Relaxed structures: FeMn3Pd3

In FeMn3Pd3, every Pd atom was replaced by Ni or Pt. Each began in the structure of FeMn3Pd3, and the atoms and the lattice relaxed within its symmetry.

FeMn3Ni3 (P1), held on the lattice of FeMn3Pd3, spin-polarized, relaxed in PBEsol:
14
Lattice="4.3581 -1.3469 0.0317 -0.0102 5.3542 -0.0164 -0.7475 2.6549 7.8858" pbc="T T T"
Ni 0.021 5.355 0.048
Ni 0.026 2.678 0.057
Fe 2.433 -0.025 0.998
Fe 2.428 2.652 0.99
Mn 0.469 1.369 2.224
Mn 0.464 4.046 2.216
Mn 2.728 1.36 3.382
Mn 2.723 4.037 3.373
Ni 0.791 2.685 4.501
Ni 0.786 5.363 4.493
Mn 3.174 2.587 5.762
Mn 3.169 5.264 5.754
Ni 1.19 3.978 6.795
Ni 1.185 6.656 6.787
